Relaxed structures: InSe

In a sheet of InSe, a fraction x of the In atoms was replaced by Ga. Every composition used one cell of 8 atoms with 4 of these sites, and the atoms and the in-plane lattice relaxed.

A sheet of InGaSe2, relaxed in PBEsol:
8
Lattice="0 6.6999 0 -3.8529 0 0 0 0 18.0914" pbc="T T F"
Se -1.926 1.068 6.521
Se 0 4.521 6.488
Ga 0 6.681 7.624
In -1.926 3.363 7.859
In 0 0.013 10.232
Ga -1.926 3.331 10.467
Se -1.926 1.171 11.603
Se 0 4.418 11.57

A sheet of InGa3Se4, relaxed in PBEsol:
8
Lattice="0 6.5933 0 -3.8025 0 0 0 0 17.9444" pbc="T T F"
Se 0 4.431 6.48
Se -1.901 1.058 6.596
Ga -1.901 3.315 7.596
Ga 0 6.563 7.774
In -1.901 3.341 10.175
Ga 0 6.552 10.232
Se -1.901 1.015 11.383
Se 0 4.492 11.541
